Relaxed structures: Ta2O5

One point defect at a time was put into Ta2O5: O vacancy (site 1 of 3); Ta interstitial. The perfect cell has 28 atoms. Its lattice was held, and the atoms relaxed.

A neutral O vacancy (site 1 of 3) in Ta2O5 (Cmmm), 28-atom cell, spin-polarized, relaxed in r2SCAN (VASP):
27
Lattice="0 -7.7295 0 1.9733 3.8647 6.5129 -7.6896 -3.8647 0.0599" pbc="T T T"
O -0.954 -7.782 0.838
O -0.954 -3.813 0.838
O -4.805 -7.709 0.863
O -4.805 -3.885 0.863
O -6.739 -9.662 1.295
O -2.83 -5.797 1.253
Ta -6.718 -7.731 1.419
Ta -2.881 -7.731 1.388
Ta -6.718 -3.864 1.419
Ta -2.881 -3.863 1.388
O -2.905 -1.932 1.383
O -6.706 -5.797 1.579
O -2.896 -7.679 3.278
O 0.985 -4.036 3.303
O -2.896 -3.915 3.278
O 0.985 0.171 3.303
Ta -2.864 -3.864 5.186
Ta 0.987 -3.822 5.163
O -2.703 -1.932 5.18
O 1.129 -1.932 5.241
Ta -2.864 0 5.186
Ta 0.987 -0.043 5.163
O -2.958 -5.797 5.259
O -0.887 -3.985 5.631
O -0.887 0.12 5.631
O -4.782 -3.704 5.712
O -4.782 -0.161 5.712
